Relaxed structures: TiS2

Films of TiS2 with (110) faces were cut to different thicknesses. Each has the bulk's composition, and bare surfaces. The in-plane lattice was held at the bulk's, and all atoms relaxed.

TiS2 (I-42d), relaxed in PBEsol (Quantum ESPRESSO):
{"group": "I-42d", "cell": {"a": 5.405, "c": 9.957}, "sites": [["S", "8d", 0.2433, 0.25, 0.125], ["Ti", "4a", 0, 0, 0]]}

The (110) surface of TiS2 (I-42d), 5.7 Å film, relaxed in PBEsol (Quantum ESPRESSO):
9
Lattice="6.2771 0.01 0 -1.6311 6.0615 0 0 0 16.8466" pbc="T T F"
S 0.006 4.448 6.833
S 3.195 2.131 6.868
Ti 4.519 3.475 8.134
S 3.162 5.306 8.157
Ti 1.445 3.708 8.423
Ti 2.473 0.801 8.712
S 0.351 1.633 8.69
S 3.424 2.431 9.978
S 0.355 4.903 10.014

The (110) surface of TiS2 (I-42d), 7.6 Å film, relaxed in PBEsol (Quantum ESPRESSO):
12
Lattice="6.2771 0.01 0 -1.6311 6.0615 0 0 0 18.7513" pbc="T T F"
S 3.294 3.609 6.774
S 0.302 2.296 6.99
Ti 4.752 3.005 8.305
Ti 1.538 3.545 8.346
S -0.134 5.106 8.571
S 4.186 0.654 8.652
S 3.37 3.685 10.099
S 0.681 2.075 10.18
Ti 2.354 0.514 10.405
Ti 3.937 6.035 10.446
S -0.514 5.327 11.761
S 4.11 0.579 11.977

The (110) surface of TiS2 (I-42d), 9.5 Å film, relaxed in PBEsol (Quantum ESPRESSO):
15
Lattice="6.2771 0.01 0 -1.6311 6.0615 0 0 0 20.656" pbc="T T F"
S 3.09 2.597 6.367
S 0.217 0.744 7.305
Ti 1.327 2.553 7.873
Ti 4.465 1.824 7.962
S -0.523 3.699 8.419
S 2.278 5.632 8.562
S 2.847 2.514 9.717
Ti 2.761 0.294 10.328
S -0.991 5.692 10.939
S 2.129 5.437 12.094
S 4.893 2.584 12.237
Ti 0.098 4.311 12.694
Ti 0.206 1.088 12.783
S 1.662 2.632 13.351
S -1.007 5.436 14.289
